Relaxed structures: Ti2Pd

In Ti2Pd, one Pd atom in 9 was replaced by V, As or W. All runs used one cell of 27 atoms, in which the atoms and the lattice relaxed.

V substituting for Pd in Ti2Pd (I4/mmm), 1 in 9, spin-polarized, relaxed in r2SCAN:
{"group": "I4/mmm", "cell": {"a": 9.289, "c": 9.988}, "sites": [["Pd", "8h", 0.1655, 0.1655, 0.5], ["Pd", "8i", 0, 0.3323, 0], ["Ti", "4e", 0, 0, 0.3336], ["Ti", "16m", 0.167, 0.167, 0.1649], ["Ti", "16n", 0, 0.334, 0.3364], ["V", "2a", 0, 0, 0]]}

V substituting for Pd in Ti2Pd (I4/mmm), 1 in 9, spin-polarized, relaxed in PBEsol:
{"group": "I4/mmm", "cell": {"a": 9.274, "c": 9.71}, "sites": [["Pd", "8h", 0.1638, 0.1638, 0.5], ["Pd", "8i", 0, 0.3368, 0], ["Ti", "4e", 0, 0, 0.3298], ["Ti", "16m", 0.1666, 0.1666, 0.1614], ["Ti", "16n", 0, 0.333, 0.3351], ["V", "2a", 0, 0, 0]]}

V substituting for Pd in Ti2Pd (I4/mmm), 1 in 9, spin-polarized, relaxed in r2SCAN+D3(BJ)-ATM:
{"group": "I4/mmm", "cell": {"a": 9.261, "c": 9.944}, "sites": [["Pd", "8h", 0.1657, 0.1657, 0.5], ["Pd", "8i", 0, 0.3324, 0], ["Ti", "4e", 0, 0, 0.3339], ["Ti", "16m", 0.1668, 0.1668, 0.165], ["Ti", "16n", 0, 0.334, 0.3363], ["V", "2a", 0, 0, 0]]}

As substituting for Pd in Ti2Pd (I4/mmm), 1 in 9, relaxed in r2SCAN:
{"group": "I4/mmm", "cell": {"a": 9.386, "c": 9.786}, "sites": [["As", "2a", 0, 0, 0], ["Pd", "8h", 0.1612, 0.1612, 0.5], ["Pd", "8i", 0, 0.3468, 0], ["Ti", "4e", 0, 0, 0.3282], ["Ti", "16m", 0.1681, 0.1681, 0.1584], ["Ti", "16n", 0, 0.3305, 0.3329]]}

As substituting for Pd in Ti2Pd (I4/mmm), 1 in 9, relaxed in PBEsol:
{"group": "I4/mmm", "cell": {"a": 9.361, "c": 9.59}, "sites": [["As", "2a", 0, 0, 0], ["Pd", "8h", 0.16, 0.16, 0.5], ["Pd", "8i", 0, 0.3487, 0], ["Ti", "4e", 0, 0, 0.3252], ["Ti", "16m", 0.1684, 0.1684, 0.1571], ["Ti", "16n", 0, 0.33, 0.3322]]}

As substituting for Pd in Ti2Pd (I4/mmm), 1 in 9, relaxed in r2SCAN+D3(BJ)-ATM:
{"group": "I4/mmm", "cell": {"a": 9.362, "c": 9.734}, "sites": [["As", "2a", 0, 0, 0], ["Pd", "8h", 0.1612, 0.1612, 0.5], ["Pd", "8i", 0, 0.3469, 0], ["Ti", "4e", 0, 0, 0.3278], ["Ti", "16m", 0.1681, 0.1681, 0.1583], ["Ti", "16n", 0, 0.3304, 0.3327]]}

W substituting for Pd in Ti2Pd (I4/mmm), 1 in 9, relaxed in r2SCAN:
{"group": "I4/mmm", "cell": {"a": 9.317, "c": 9.904}, "sites": [["Pd", "8h", 0.1653, 0.1653, 0.5], ["Pd", "8i", 0, 0.3387, 0], ["Ti", "4e", 0, 0, 0.3331], ["Ti", "16m", 0.1654, 0.1654, 0.162], ["Ti", "16n", 0, 0.3331, 0.3357], ["W", "2a", 0, 0, 0]]}

W substituting for Pd in Ti2Pd (I4/mmm), 1 in 9, relaxed in PBEsol:
{"group": "I4/mmm", "cell": {"a": 9.265, "c": 9.766}, "sites": [["Pd", "8h", 0.1657, 0.1657, 0.5], ["Pd", "8i", 0, 0.3379, 0], ["Ti", "4e", 0, 0, 0.3333], ["Ti", "16m", 0.1657, 0.1657, 0.1625], ["Ti", "16n", 0, 0.3332, 0.3355], ["W", "2a", 0, 0, 0]]}

W substituting for Pd in Ti2Pd (I4/mmm), 1 in 9, relaxed in r2SCAN+D3(BJ)-ATM:
{"group": "I4/mmm", "cell": {"a": 9.29, "c": 9.862}, "sites": [["Pd", "8h", 0.1654, 0.1654, 0.5], ["Pd", "8i", 0, 0.3385, 0], ["Ti", "4e", 0, 0, 0.3332], ["Ti", "16m", 0.1655, 0.1655, 0.1622], ["Ti", "16n", 0, 0.3331, 0.3356], ["W", "2a", 0, 0, 0]]}
